Relaxed structures: LaCuOSe

Biaxial strain was applied to LaCuOSe in the (110) plane. Positive strain is tensile. The atoms and the rest of the lattice relaxed, so that the only stress is the imposed one.

LaCuOSe (P4/nmm), relaxed in AM05 (SIESTA):
{"group": "P4/nmm", "origin": 2, "cell": {"a": 4.044, "c": 8.679}, "sites": [["Cu", "2b", 0.25, 0.75, 0.5], ["La", "2c", 0.25, 0.25, 0.8576], ["O", "2a", 0.25, 0.75, 0], ["Se", "2c", 0.25, 0.25, 0.3286]]}

LaCuOSe (P4/nmm), -0.5% biaxial strain in the (110) plane, relaxed in PBEsol (VASP):
{"group": "Cmme", "cell": {"a": 5.652, "b": 5.704, "c": 8.6}, "sites": [["Cu", "4b", 0.25, 0, 0.5], ["La", "4g", 0, 0.25, 0.143], ["O", "4a", 0.25, 0, 0], ["Se", "4g", 0, 0.25, 0.6693]]}

LaCuOSe (P4/nmm), -0.5% biaxial strain in the (110) plane, relaxed in r2SCAN+D3(BJ) (VASP):
{"group": "Cmme", "cell": {"a": 5.679, "b": 5.731, "c": 8.683}, "sites": [["Cu", "4b", 0.25, 0, 0.5], ["La", "4g", 0, 0.25, 0.1421], ["O", "4a", 0.25, 0, 0], ["Se", "4g", 0, 0.25, 0.6683]]}

LaCuOSe (P4/nmm), -0.5% biaxial strain in the (110) plane, relaxed in AM05 (SIESTA):
{"group": "Cmme", "cell": {"a": 5.691, "b": 5.741, "c": 8.636}, "sites": [["Cu", "4b", 0.25, 0, 0.5], ["La", "4g", 0, 0.25, 0.1429], ["O", "4a", 0.25, 0, 0], ["Se", "4g", 0, 0.25, 0.6717]]}

LaCuOSe (P4/nmm), -1% biaxial strain in the (110) plane, relaxed in PBEsol (VASP):
{"group": "Cmme", "cell": {"a": 5.624, "b": 5.727, "c": 8.556}, "sites": [["Cu", "4b", 0.25, 0, 0.5], ["La", "4g", 0, 0.25, 0.1435], ["O", "4a", 0.25, 0, 0], ["Se", "4g", 0, 0.25, 0.6696]]}

LaCuOSe (P4/nmm), -1% biaxial strain in the (110) plane, relaxed in r2SCAN+D3(BJ) (VASP):
{"group": "Cmme", "cell": {"a": 5.651, "b": 5.755, "c": 8.639}, "sites": [["Cu", "4b", 0.25, 0, 0.5], ["La", "4g", 0, 0.25, 0.1425], ["O", "4a", 0.25, 0, 0], ["Se", "4g", 0, 0.25, 0.6685]]}

LaCuOSe (P4/nmm), -1% biaxial strain in the (110) plane, relaxed in AM05 (SIESTA):
{"group": "Cmme", "cell": {"a": 5.662, "b": 5.763, "c": 8.593}, "sites": [["Cu", "4b", 0.25, 0, 0.5], ["La", "4g", 0, 0.25, 0.1434], ["O", "4a", 0.25, 0, 0], ["Se", "4g", 0, 0.25, 0.672]]}

LaCuOSe (P4/nmm), -1.5% biaxial strain in the (110) plane, relaxed in PBEsol (VASP):
{"group": "Cmme", "cell": {"a": 5.595, "b": 5.752, "c": 8.513}, "sites": [["Cu", "4b", 0.25, 0, 0.5], ["La", "4g", 0, 0.25, 0.1439], ["O", "4a", 0.25, 0, 0], ["Se", "4g", 0, 0.25, 0.6698]]}

LaCuOSe (P4/nmm), -1.5% biaxial strain in the (110) plane, relaxed in r2SCAN+D3(BJ) (VASP):
{"group": "Cmme", "cell": {"a": 5.622, "b": 5.78, "c": 8.596}, "sites": [["Cu", "4b", 0.25, 0, 0.5], ["La", "4g", 0, 0.25, 0.1429], ["O", "4a", 0.25, 0, 0], ["Se", "4g", 0, 0.25, 0.6687]]}

LaCuOSe (P4/nmm), -1.5% biaxial strain in the (110) plane, relaxed in AM05 (SIESTA):
{"group": "Cmme", "cell": {"a": 5.633, "b": 5.785, "c": 8.549}, "sites": [["Cu", "4b", 0.25, 0, 0.5], ["La", "4g", 0, 0.25, 0.1439], ["O", "4a", 0.25, 0, 0], ["Se", "4g", 0, 0.25, 0.6722]]}

LaCuOSe (P4/nmm), -1.5% biaxial strain in the (110) plane, other dimensions held, relaxed in PBEsol (VASP):
{"group": "Cmme", "cell": {"a": 5.595, "b": 5.68, "c": 8.513}, "sites": [["Cu", "4b", 0.25, 0, 0.5], ["La", "4g", 0, 0.25, 0.1448], ["O", "4a", 0.25, 0, 0], ["Se", "4g", 0, 0.25, 0.6705]]}

LaCuOSe (P4/nmm), -1.5% biaxial strain in the (110) plane, other dimensions held, relaxed in r2SCAN+D3(BJ) (VASP):
{"group": "Cmme", "cell": {"a": 5.622, "b": 5.708, "c": 8.596}, "sites": [["Cu", "4b", 0.25, 0, 0.5], ["La", "4g", 0, 0.25, 0.1438], ["O", "4a", 0.25, 0, 0], ["Se", "4g", 0, 0.25, 0.6692]]}

LaCuOSe (P4/nmm), -1.5% biaxial strain in the (110) plane, other dimensions held, relaxed in AM05 (SIESTA):
{"group": "Cmme", "cell": {"a": 5.633, "b": 5.719, "c": 8.549}, "sites": [["Cu", "4b", 0.25, 0, 0.5], ["La", "4g", 0, 0.25, 0.1447], ["O", "4a", 0.25, 0, 0], ["Se", "4g", 0, 0.25, 0.6728]]}
